PtNiAl4 (I422)

This crystal was derived from PtCuAl4 (I422; itself made from Al2Cu by substitution) by replacing Cu by Ni.

Method
The geometry is from PBE (VASP, 500 eV cutoff) under symmetry constraints. Values from the machine-learned potential PET-OMat-S follow a separate relaxation.

Computing times, on virtual CPUs of a shared server
Method | k-points | One run
PBE (VASP) | 9×9×9 | 3.1 min on 1 CPU
PET-OMat-S | n/a | under 1 s on 1 CPU
One run is the wall time to compute the 6-atom cell from scratch, at fixed geometry with those k-points, plus any analysis of its bands, orbitals and charges, which differs between methods.

The density of states is a broadened average over interpolated bands, and can be 20% or more from the value at the Fermi level itself. The properties listed below are for a state with no moment on Ni.

Properties
Method | Formation energy (eV/atom) | Volume per atom (Å³) | Bulk modulus (GPa) | Density of states at E_F (states/eV per atom)
PBE | −0.583 | 15.28 | n/a | 0.40
PET-OMat-S | −0.574 | 15.37 | 120 | n/a

It has no band gap in PBE.

Stability
At 0 K, PET-OMat-S finds no imaginary vibration in a supercell of 48 atoms.

Structure
The crystal is tetragonal, I422 (No. 97), with a = 6.024 Å, c = 5.052 Å. Its sites are Al 8j (0.162, 0.338, 1/4); Ni 2a (0, 0, 0); Pt 2b (0, 0, 1/2).